Computed properties of Pb2Si3C5 (Cm)

This crystal was modelled from Sn2Si3C5 (Cm; itself made from SiC by substitution) by replacing Sn by Pb.

Method
The geometry is from PBE (VASP, 520 eV cutoff) under symmetry constraints. Single-point runs followed with the hybrid PBE0@PBE (GPAW). Values from the machine-learned potential PET-OMat-S follow a separate relaxation.

Computing times, on virtual CPUs of a shared server
Method | k-points | One run
PBE (VASP) | 9×9×9 | not given
r2SCAN+D3(BJ) (VASP) | 9×9×9 | not given
PBE0@PBE (GPAW) | 5×5×5 | 14 min on 8 CPUs
PET-OMat-S | n/a | under 1 s on 1 CPU
One run is the wall time to compute the 10-atom cell from scratch, at fixed geometry with those k-points, plus any analysis of its bands, orbitals and charges, which differs between methods.

The PBE0@PBE k-mesh misses a band edge, which was reached by a step of 0.29 eV along the PBE bands. Spin-orbit coupling is left out of the properties listed below, though the crystal holds Pb. The formation energy's elemental references include diamond-cubic C.

Properties
Property | Method and value
Band gap (eV) | PBE gives 0.86, PBE0@PBE gives 2.20
Formation energy (eV/atom) | PBE gives 0.550, PET-OMat-S gives 0.554
Volume per atom (Å³) | PBE gives 13.32, PET-OMat-S gives 13.32
Bulk modulus (GPa) | PET-OMat-S gives 149
Harmonic-mean electron mass (m_e) | PBE gives 0.323

In PBE the gap is indirect; the valence edge is mainly C p.

Stability
At 0 K, PET-OMat-S finds no imaginary vibration in a supercell of 80 atoms. In PBE it is unstable against its elements.

Structure
The crystal is monoclinic (Cm). Its primitive cell in POSCAR format:
Pb2Si3C5
1.0
-3.3301 0 0
1.665 -5.5195 0.0014
1.665 -1.5096 7.2495
C Si Pb
5 3 2
Direct
0.9678 0.9788 0.9567
0.4048 0.1763 0.6332
0.8012 0.4418 0.1607
0.19 0.5843 0.7956
0.6374 0.8272 0.4476
0.2141 0.8521 0.576
0.9977 0.244 0.7515
0.7873 0.6472 0.9273
0.5926 0.0421 0.1431
0.4072 0.4562 0.3583